Relaxed structures: Ba2CaReO6

In Ba2CaReO6, one Re atom in 4 was replaced by V, Tc or Ta. All runs used one cell of 40 atoms, in which the atoms and the lattice relaxed.

Ba2CaReO6 (I4/m), relaxed in PBEsol:
{"group": "I4/m", "cell": {"a": 5.878, "c": 8.315}, "sites": [["Ba", "4d", 0, 0.5, 0.25], ["Ca", "2a", 0, 0, 0], ["O", "4e", 0, 0, 0.2703], ["O", "8h", 0.2236, 0.7643, 0.5], ["Re", "2b", 0, 0, 0.5]]}

V substituting for Re in Ba2CaReO6 (I4/m), 1 in 4, relaxed in PBEsol:
{"group": "I4/m", "cell": {"a": 8.275, "c": 16.647}, "sites": [["Ba", "16i", 0.2411, 0.758, 0.3796], ["Ca", "4c", 0, 0.5, 0], ["Ca", "4e", 0, 0, 0.2489], ["O", "4e", 0, 0, 0.1137], ["O", "4e", 0, 0, 0.3854], ["O", "8g", 0, 0.5, 0.1358], ["O", "8h", 0.0117, 0.7715, 0.5], ["O", "8h", 0.0153, 0.7713, 0], ["O", "16i", 0.0317, 0.273, 0.2505], ["Re", "2a", 0, 0, 0], ["Re", "4d", 0, 0.5, 0.25], ["V", "2b", 0, 0, 0.5]]}

V substituting for Re in Ba2CaReO6 (I4/m), 1 in 4, relaxed in r2SCAN:
{"group": "I4/m", "cell": {"a": 8.343, "c": 16.711}, "sites": [["Ba", "16i", 0.2414, 0.7579, 0.3789], ["Ca", "4c", 0, 0.5, 0], ["Ca", "4e", 0, 0, 0.249], ["O", "4e", 0, 0, 0.1133], ["O", "4e", 0, 0, 0.3859], ["O", "8g", 0, 0.5, 0.1363], ["O", "8h", 0.0053, 0.7722, 0.5], ["O", "8h", 0.007, 0.7726, 0], ["O", "16i", 0.0157, 0.2732, 0.2505], ["Re", "2a", 0, 0, 0], ["Re", "4d", 0, 0.5, 0.25], ["V", "2b", 0, 0, 0.5]]}

Tc substituting for Re in Ba2CaReO6 (I4/m), 1 in 4, relaxed in PBEsol:
{"group": "I4/m", "cell": {"a": 8.297, "c": 16.671}, "sites": [["Ba", "16i", 0.2449, 0.7548, 0.3776], ["Ca", "4c", 0, 0.5, 0], ["Ca", "4e", 0, 0, 0.2489], ["O", "4e", 0, 0, 0.1135], ["O", "4e", 0, 0, 0.3832], ["O", "8g", 0, 0.5, 0.1357], ["O", "8h", 0.0152, 0.7677, 0.5], ["O", "8h", 0.0172, 0.7713, 0], ["O", "16i", 0.0269, 0.2724, 0.2495], ["Re", "2a", 0, 0, 0], ["Re", "4d", 0, 0.5, 0.25], ["Tc", "2b", 0, 0, 0.5]]}

Ta substituting for Re in Ba2CaReO6 (I4/m), 1 in 4, relaxed in PBEsol:
{"group": "I4/m", "cell": {"a": 8.315, "c": 16.789}, "sites": [["Ba", "16i", 0.2454, 0.753, 0.3756], ["Ca", "4c", 0, 0.5, 0], ["Ca", "4e", 0, 0, 0.2484], ["O", "4e", 0, 0, 0.1136], ["O", "4e", 0, 0, 0.3814], ["O", "8g", 0, 0.5, 0.1366], ["O", "8h", 0.0356, 0.7744, 0], ["O", "8h", 0.0423, 0.7646, 0.5], ["O", "16i", 0.0249, 0.2726, 0.2497], ["Re", "2a", 0, 0, 0], ["Re", "4d", 0, 0.5, 0.25], ["Ta", "2b", 0, 0, 0.5]]}

Ta substituting for Re in Ba2CaReO6 (I4/m), 1 in 4, relaxed in r2SCAN:
{"group": "I4/m", "cell": {"a": 8.383, "c": 16.849}, "sites": [["Ba", "16i", 0.2453, 0.7533, 0.3758], ["Ca", "4c", 0, 0.5, 0], ["Ca", "4e", 0, 0, 0.2484], ["O", "4e", 0, 0, 0.1133], ["O", "4e", 0, 0, 0.3817], ["O", "8g", 0, 0.5, 0.1371], ["O", "8h", 0.0264, 0.775, 0], ["O", "8h", 0.0314, 0.7648, 0.5], ["O", "16i", 0.0156, 0.2733, 0.2497], ["Re", "2a", 0, 0, 0], ["Re", "4d", 0, 0.5, 0.25], ["Ta", "2b", 0, 0, 0.5]]}
